Relaxed structures: WMoSe2Te2

In WMoSe2Te2, one Mo atom in 4 was replaced by Fe, Sb or Bi. All runs used one cell of 24 atoms, in which the atoms and the lattice relaxed.

Fe substituting for Mo in WMoSe2Te2 (P-6m2), 1 in 4, spin-polarized, relaxed in rev-vdW-DF2 (VASP):
{"group": "P-6m2", "cell": {"a": 6.855, "c": 13.437}, "sites": [["Fe", "1a", 0, 0, 0], ["Mo", "3j", 0.5012, 0.0024, 0], ["Se", "2i", "2/3", "1/3", 0.1224], ["Se", "6n", 0.1634, 0.3267, 0.1179], ["Te", "2g", 0, 0, 0.3613], ["Te", "6n", 0.0001, 0.5, 0.3609], ["W", "1f", "2/3", "1/3", 0.5], ["W", "3k", 0.1668, 0.3335, 0.5]]}

Sb substituting for Mo in WMoSe2Te2 (P-6m2), 1 in 4, spin-polarized, relaxed in rev-vdW-DF2 (VASP):
{"group": "P-6m2", "cell": {"a": 7.035, "c": 13.302}, "sites": [["Mo", "3j", 0.0082, 0.5041, 0], ["Sb", "1a", 0, 0, 0], ["Se", "2i", "2/3", "1/3", 0.1184], ["Se", "6n", 0.1781, 0.3561, 0.125], ["Te", "2g", 0, 0, 0.362], ["Te", "6n", 0.5001, 0.0002, 0.3624], ["W", "1f", "2/3", "1/3", 0.5], ["W", "3k", 0.1664, 0.3328, 0.5]]}

Bi substituting for Mo in WMoSe2Te2 (P-6m2), 1 in 4, relaxed in rev-vdW-DF2 (VASP):
{"group": "P-6m2", "cell": {"a": 7.074, "c": 13.267}, "sites": [["Bi", "1a", 0, 0, 0], ["Mo", "3j", 0.0109, 0.5055, 0], ["Se", "2i", "2/3", "1/3", 0.1178], ["Se", "6n", 0.1823, 0.3647, 0.1275], ["Te", "2g", 0, 0, 0.3623], ["Te", "6n", 0.5001, 0.0003, 0.3628], ["W", "1f", "2/3", "1/3", 0.5], ["W", "3k", 0.1665, 0.3329, 0.5]]}
